Relaxed structures: W3ReS4Se4

Biaxial strain was applied to W3ReS4Se4 in the (0001) plane. Positive strain is tensile. Indices refer to the conventional cell of the ordered crystal (P3m1). The atoms and the rest of the lattice relaxed, so that the only stress is the imposed one.

W3ReS4Se4 (P3m1), unstable to distortion according to a learned potential, relaxed in r2SCAN+D3(BJ) (VASP):
{"group": "P3m1", "cell": {"a": 3.235, "c": 25.336}, "sites": [["Re", "1b", "1/3", "2/3", 0.1205], ["S", "1b", "1/3", "2/3", 0.3095], ["S", "1b", "1/3", "2/3", 0.8124], ["S", "1c", "2/3", "1/3", 0.0631], ["S", "1c", "2/3", "1/3", 0.6915], ["Se", "1b", "1/3", "2/3", 0.437], ["Se", "1b", "1/3", "2/3", 0.9397], ["Se", "1c", "2/3", "1/3", 0.1883], ["Se", "1c", "2/3", "1/3", 0.5642], ["W", "1b", "1/3", "2/3", 0.6313], ["W", "1c", "2/3", "1/3", 0.3698], ["W", "1c", "2/3", "1/3", 0.8727]]}

W3ReS4Se4 (P3m1), unstable to distortion according to a learned potential, relaxed in rev-vdW-DF2 (CP2K):
{"group": "P3m1", "cell": {"a": 3.233, "c": 25.549}, "sites": [["Re", "1b", "1/3", "2/3", 0.1188], ["S", "1b", "1/3", "2/3", 0.3097], ["S", "1b", "1/3", "2/3", 0.8114], ["S", "1c", "2/3", "1/3", 0.0614], ["S", "1c", "2/3", "1/3", 0.693], ["Se", "1b", "1/3", "2/3", 0.4378], ["Se", "1b", "1/3", "2/3", 0.9394], ["Se", "1c", "2/3", "1/3", 0.1891], ["Se", "1c", "2/3", "1/3", 0.565], ["W", "1b", "1/3", "2/3", 0.6326], ["W", "1c", "2/3", "1/3", 0.3701], ["W", "1c", "2/3", "1/3", 0.8717]]}

W3ReS4Se4 (P3m1), -2% biaxial strain in the (0001) plane, relaxed in r2SCAN+D3(BJ) (VASP):
{"group": "P3m1", "cell": {"a": 3.17, "c": 25.675}, "sites": [["Re", "1b", "1/3", "2/3", 0.1194], ["S", "1b", "1/3", "2/3", 0.3109], ["S", "1b", "1/3", "2/3", 0.8111], ["S", "1c", "2/3", "1/3", 0.0614], ["S", "1c", "2/3", "1/3", 0.6918], ["Se", "1b", "1/3", "2/3", 0.4385], ["Se", "1b", "1/3", "2/3", 0.9387], ["Se", "1c", "2/3", "1/3", 0.1894], ["Se", "1c", "2/3", "1/3", 0.5644], ["W", "1b", "1/3", "2/3", 0.6315], ["W", "1c", "2/3", "1/3", 0.3713], ["W", "1c", "2/3", "1/3", 0.8715]]}

W3ReS4Se4 (P3m1), -2% biaxial strain in the (0001) plane, relaxed in PBE+D3(BJ) (GPAW):
{"group": "P3m1", "cell": {"a": 3.139, "c": 25.161}, "sites": [["Re", "1b", "1/3", "2/3", 0.1189], ["S", "1b", "1/3", "2/3", 0.3093], ["S", "1b", "1/3", "2/3", 0.8088], ["S", "1c", "2/3", "1/3", 0.0588], ["S", "1c", "2/3", "1/3", 0.6937], ["Se", "1b", "1/3", "2/3", 0.4414], ["Se", "1b", "1/3", "2/3", 0.9408], ["Se", "1c", "2/3", "1/3", 0.1922], ["Se", "1c", "2/3", "1/3", 0.5618], ["W", "1b", "1/3", "2/3", 0.6312], ["W", "1c", "2/3", "1/3", 0.3718], ["W", "1c", "2/3", "1/3", 0.8712]]}

W3ReS4Se4 (P3m1), -1% biaxial strain in the (0001) plane, relaxed in r2SCAN+D3(BJ) (VASP):
{"group": "P3m1", "cell": {"a": 3.202, "c": 25.511}, "sites": [["Re", "1b", "1/3", "2/3", 0.1198], ["S", "1b", "1/3", "2/3", 0.3103], ["S", "1b", "1/3", "2/3", 0.8117], ["S", "1c", "2/3", "1/3", 0.0621], ["S", "1c", "2/3", "1/3", 0.6918], ["Se", "1b", "1/3", "2/3", 0.4378], ["Se", "1b", "1/3", "2/3", 0.9391], ["Se", "1c", "2/3", "1/3", 0.1888], ["Se", "1c", "2/3", "1/3", 0.5645], ["W", "1b", "1/3", "2/3", 0.6315], ["W", "1c", "2/3", "1/3", 0.3707], ["W", "1c", "2/3", "1/3", 0.872]]}

W3ReS4Se4 (P3m1), -1% biaxial strain in the (0001) plane, relaxed in PBE+D3(BJ) (GPAW):
{"group": "P3m1", "cell": {"a": 3.171, "c": 25.015}, "sites": [["Re", "1b", "1/3", "2/3", 0.1193], ["S", "1b", "1/3", "2/3", 0.3089], ["S", "1b", "1/3", "2/3", 0.8093], ["S", "1c", "2/3", "1/3", 0.0596], ["S", "1c", "2/3", "1/3", 0.6935], ["Se", "1b", "1/3", "2/3", 0.4408], ["Se", "1b", "1/3", "2/3", 0.941], ["Se", "1c", "2/3", "1/3", 0.1919], ["Se", "1c", "2/3", "1/3", 0.5618], ["W", "1b", "1/3", "2/3", 0.6312], ["W", "1c", "2/3", "1/3", 0.3713], ["W", "1c", "2/3", "1/3", 0.8716]]}

W3ReS4Se4 (P3m1), +1% biaxial strain in the (0001) plane, relaxed in r2SCAN+D3(BJ) (VASP):
{"group": "P3m1", "cell": {"a": 3.267, "c": 25.188}, "sites": [["Re", "1b", "1/3", "2/3", 0.121], ["S", "1b", "1/3", "2/3", 0.3091], ["S", "1b", "1/3", "2/3", 0.8129], ["S", "1c", "2/3", "1/3", 0.064], ["S", "1c", "2/3", "1/3", 0.6914], ["Se", "1b", "1/3", "2/3", 0.4364], ["Se", "1b", "1/3", "2/3", 0.9401], ["Se", "1c", "2/3", "1/3", 0.1873], ["Se", "1c", "2/3", "1/3", 0.5642], ["W", "1b", "1/3", "2/3", 0.6312], ["W", "1c", "2/3", "1/3", 0.3694], ["W", "1c", "2/3", "1/3", 0.8731]]}

W3ReS4Se4 (P3m1), +1% biaxial strain in the (0001) plane, relaxed in PBE+D3(BJ) (GPAW):
{"group": "P3m1", "cell": {"a": 3.235, "c": 24.723}, "sites": [["Re", "1b", "1/3", "2/3", 0.1202], ["S", "1b", "1/3", "2/3", 0.3078], ["S", "1b", "1/3", "2/3", 0.8104], ["S", "1c", "2/3", "1/3", 0.0612], ["S", "1c", "2/3", "1/3", 0.693], ["Se", "1b", "1/3", "2/3", 0.4393], ["Se", "1b", "1/3", "2/3", 0.9417], ["Se", "1c", "2/3", "1/3", 0.1911], ["Se", "1c", "2/3", "1/3", 0.5617], ["W", "1b", "1/3", "2/3", 0.6309], ["W", "1c", "2/3", "1/3", 0.37], ["W", "1c", "2/3", "1/3", 0.8725]]}

W3ReS4Se4 (P3m1), +2% biaxial strain in the (0001) plane, relaxed in r2SCAN+D3(BJ) (VASP):
{"group": "P3m1", "cell": {"a": 3.299, "c": 25.064}, "sites": [["Re", "1b", "1/3", "2/3", 0.1212], ["S", "1b", "1/3", "2/3", 0.3091], ["S", "1b", "1/3", "2/3", 0.8133], ["S", "1c", "2/3", "1/3", 0.0647], ["S", "1c", "2/3", "1/3", 0.6912], ["Se", "1b", "1/3", "2/3", 0.436], ["Se", "1b", "1/3", "2/3", 0.9402], ["Se", "1c", "2/3", "1/3", 0.1863], ["Se", "1c", "2/3", "1/3", 0.5643], ["W", "1b", "1/3", "2/3", 0.6311], ["W", "1c", "2/3", "1/3", 0.3691], ["W", "1c", "2/3", "1/3", 0.8734]]}

W3ReS4Se4 (P3m1), +2% biaxial strain in the (0001) plane, relaxed in PBE+D3(BJ) (GPAW):
{"group": "P3m1", "cell": {"a": 3.267, "c": 24.582}, "sites": [["Re", "1b", "1/3", "2/3", 0.1208], ["S", "1b", "1/3", "2/3", 0.3073], ["S", "1b", "1/3", "2/3", 0.811], ["S", "1c", "2/3", "1/3", 0.0622], ["S", "1c", "2/3", "1/3", 0.6928], ["Se", "1b", "1/3", "2/3", 0.4386], ["Se", "1b", "1/3", "2/3", 0.9421], ["Se", "1c", "2/3", "1/3", 0.1903], ["Se", "1c", "2/3", "1/3", 0.5617], ["W", "1b", "1/3", "2/3", 0.6308], ["W", "1c", "2/3", "1/3", 0.3694], ["W", "1c", "2/3", "1/3", 0.8729]]}

W3ReS4Se4 (P3m1), +2% biaxial strain in the (0001) plane, relaxed in rev-vdW-DF2 (CP2K):
{"group": "P3m1", "cell": {"a": 3.297, "c": 25.217}, "sites": [["Re", "1b", "1/3", "2/3", 0.1202], ["S", "1b", "1/3", "2/3", 0.3085], ["S", "1b", "1/3", "2/3", 0.8122], ["S", "1c", "2/3", "1/3", 0.0633], ["S", "1c", "2/3", "1/3", 0.6926], ["Se", "1b", "1/3", "2/3", 0.4365], ["Se", "1b", "1/3", "2/3", 0.9402], ["Se", "1c", "2/3", "1/3", 0.1881], ["Se", "1c", "2/3", "1/3", 0.5647], ["W", "1b", "1/3", "2/3", 0.6324], ["W", "1c", "2/3", "1/3", 0.3688], ["W", "1c", "2/3", "1/3", 0.8725]]}

W3ReS4Se4 (P3m1), +2% biaxial strain in the (0001) plane, other dimensions held, relaxed in r2SCAN+D3(BJ) (VASP):
{"group": "P3m1", "cell": {"a": 3.299, "c": 25.336}, "sites": [["Re", "1b", "1/3", "2/3", 0.1213], ["S", "1b", "1/3", "2/3", 0.3096], ["S", "1b", "1/3", "2/3", 0.814], ["S", "1c", "2/3", "1/3", 0.0653], ["S", "1c", "2/3", "1/3", 0.6906], ["Se", "1b", "1/3", "2/3", 0.4352], ["Se", "1b", "1/3", "2/3", 0.9397], ["Se", "1c", "2/3", "1/3", 0.1858], ["Se", "1c", "2/3", "1/3", 0.5649], ["W", "1b", "1/3", "2/3", 0.6311], ["W", "1c", "2/3", "1/3", 0.369], ["W", "1c", "2/3", "1/3", 0.8735]]}

W3ReS4Se4 (P3m1), +2% biaxial strain in the (0001) plane, other dimensions held, relaxed in PBE+D3(BJ) (GPAW):
{"group": "P3m1", "cell": {"a": 3.267, "c": 24.873}, "sites": [["Re", "1b", "1/3", "2/3", 0.1209], ["S", "1b", "1/3", "2/3", 0.3079], ["S", "1b", "1/3", "2/3", 0.8117], ["S", "1c", "2/3", "1/3", 0.0629], ["S", "1c", "2/3", "1/3", 0.692], ["Se", "1b", "1/3", "2/3", 0.4378], ["Se", "1b", "1/3", "2/3", 0.9415], ["Se", "1c", "2/3", "1/3", 0.1898], ["Se", "1c", "2/3", "1/3", 0.5623], ["W", "1b", "1/3", "2/3", 0.6307], ["W", "1c", "2/3", "1/3", 0.3694], ["W", "1c", "2/3", "1/3", 0.873]]}
